Relaxed structures: PtCu3

In PtCu3, one Pt atom in 8 was replaced by Ti or As. All runs used one cell of 32 atoms, in which the atoms and the lattice relaxed.

Ti substituting for Pt in PtCu3 (Pm-3m), 1 in 8, relaxed in r2SCAN:
{"group": "Pm-3m", "cell": {"a": 7.371}, "sites": [["Cu", "12i", 0, 0.2494, 0.2494], ["Cu", "12j", 0.2506, 0.2506, 0.5], ["Pt", "1b", 0.5, 0.5, 0.5], ["Pt", "3c", 0, 0.5, 0.5], ["Pt", "3d", 0, 0, 0.5], ["Ti", "1a", 0, 0, 0]]}

Ti substituting for Pt in PtCu3 (Pm-3m), 1 in 8, relaxed in PBEsol:
{"group": "Pm-3m", "cell": {"a": 7.337}, "sites": [["Cu", "12i", 0, 0.2494, 0.2494], ["Cu", "12j", 0.2505, 0.2505, 0.5], ["Pt", "1b", 0.5, 0.5, 0.5], ["Pt", "3c", 0, 0.5, 0.5], ["Pt", "3d", 0, 0, 0.5], ["Ti", "1a", 0, 0, 0]]}

Ti substituting for Pt in PtCu3 (Pm-3m), 1 in 8, relaxed in HSE06:
{"group": "Pm-3m", "cell": {"a": 7.428}, "sites": [["Cu", "12i", 0, 0.2498, 0.2498], ["Cu", "12j", 0.2507, 0.2507, 0.5], ["Pt", "1b", 0.5, 0.5, 0.5], ["Pt", "3c", 0, 0.5, 0.5], ["Pt", "3d", 0, 0, 0.5], ["Ti", "1a", 0, 0, 0]]}

As substituting for Pt in PtCu3 (Pm-3m), 1 in 8, relaxed in r2SCAN:
{"group": "Pm-3m", "cell": {"a": 7.373}, "sites": [["As", "1a", 0, 0, 0], ["Cu", "12i", 0, 0.2509, 0.2509], ["Cu", "12j", 0.2504, 0.2504, 0.5], ["Pt", "1b", 0.5, 0.5, 0.5], ["Pt", "3c", 0, 0.5, 0.5], ["Pt", "3d", 0, 0, 0.5]]}

As substituting for Pt in PtCu3 (Pm-3m), 1 in 8, relaxed in PBEsol:
{"group": "Pm-3m", "cell": {"a": 7.338}, "sites": [["As", "1a", 0, 0, 0], ["Cu", "12i", 0, 0.2505, 0.2505], ["Cu", "12j", 0.2504, 0.2504, 0.5], ["Pt", "1b", 0.5, 0.5, 0.5], ["Pt", "3c", 0, 0.5, 0.5], ["Pt", "3d", 0, 0, 0.5]]}

As substituting for Pt in PtCu3 (Pm-3m), 1 in 8, relaxed in HSE06:
{"group": "Pm-3m", "cell": {"a": 7.431}, "sites": [["As", "1a", 0, 0, 0], ["Cu", "12i", 0, 0.2512, 0.2512], ["Cu", "12j", 0.2506, 0.2506, 0.5], ["Pt", "1b", 0.5, 0.5, 0.5], ["Pt", "3c", 0, 0.5, 0.5], ["Pt", "3d", 0, 0, 0.5]]}
